Relaxed structures: ZrTiC2

One point defect at a time was put into ZrTiC2: Ti vacancy; Zr vacancy; Ti-on-Zr antisite. The perfect cell has 28 atoms. Its lattice was held, and the atoms relaxed.

A neutral Ti vacancy in ZrTiC2 (R-3m), 28-atom cell, relaxed in PBE (VASP):
{"group": "R-3", "cell": {"a": 8.498, "c": 15.639}, "sites": [["C", "6c", 0, 0, 0.2477], ["C", "18f", 0.0447, 0.2366, 0.9108], ["C", "18f", 0.0507, 0.2533, 0.4201], ["Ti", "18f", 0.0478, 0.2377, 0.1667], ["Zr", "3a", 0, 0, 0], ["Zr", "18f", 0.0499, 0.2362, 0.6627]]}

A neutral Zr vacancy in ZrTiC2 (R-3m), 28-atom cell, relaxed in PBE (VASP):
{"group": "R-3", "cell": {"a": 8.498, "c": 15.639}, "sites": [["C", "6c", 0, 0, 0.243], ["C", "18f", 0.0439, 0.2363, 0.421], ["C", "18f", 0.0502, 0.2449, 0.9077], ["Ti", "3b", 0, 0, 0.5], ["Ti", "18f", 0.0483, 0.2336, 0.1649], ["Zr", "18f", 0.0508, 0.2436, 0.6662]]}

A neutral Ti-on-Zr antisite in ZrTiC2 (R-3m), 28-atom cell, relaxed in PBE (VASP):
{"group": "R-3", "cell": {"a": 8.498, "c": 15.639}, "sites": [["C", "6c", 0, 0, 0.2445], ["C", "18f", 0.0462, 0.2312, 0.9133], ["C", "18f", 0.0474, 0.2386, 0.4219], ["Ti", "3a", 0, 0, 0], ["Ti", "3b", 0, 0, 0.5], ["Ti", "18f", 0.0472, 0.2361, 0.1659], ["Zr", "18f", 0.0491, 0.2404, 0.6667]]}
